Relaxed structures: PbSiP2

In PbSiP2, every Pb atom was replaced by Be, Mg or Zn. Each began in the structure of PbSiP2, and the atoms and the lattice relaxed within its symmetry.

PbSiP2 (I-42d), unstable to distortion according to a learned potential, relaxed in GAM (VASP):
{"group": "I-42d", "cell": {"a": 6.657, "c": 8.556}, "sites": [["P", "8d", 0.1567, 0.75, 0.625], ["Pb", "4a", 0, 0, 0], ["Si", "4b", 0, 0, 0.5]]}

PbSiP2 (I-42d), unstable to distortion according to a learned potential, relaxed in rSCAN (VASP):
{"group": "I-42d", "cell": {"a": 6.686, "c": 8.105}, "sites": [["P", "8d", 0.1641, 0.75, 0.625], ["Pb", "4a", 0, 0, 0], ["Si", "4b", 0, 0, 0.5]]}

PbSiP2 (I-42d), unstable to distortion according to a learned potential, relaxed in LDA (SIESTA):
{"group": "I-42d", "cell": {"a": 6.68, "c": 7.71}, "sites": [["P", "8d", 0.1704, 0.75, 0.625], ["Pb", "4a", 0, 0, 0], ["Si", "4b", 0, 0, 0.5]]}

MgSiP2 (I-42d), relaxed in GAM (VASP):
{"group": "I-42d", "cell": {"a": 5.676, "c": 10.263}, "sites": [["Mg", "4a", 0, 0, 0], ["P", "8d", 0.206, 0.75, 0.625], ["Si", "4b", 0, 0, 0.5]]}

MgSiP2 (I-42d), relaxed in LDA (SIESTA):
{"group": "I-42d", "cell": {"a": 5.697, "c": 10.093}, "sites": [["Mg", "4a", 0, 0, 0], ["P", "8d", 0.2086, 0.75, 0.625], ["Si", "4b", 0, 0, 0.5]]}
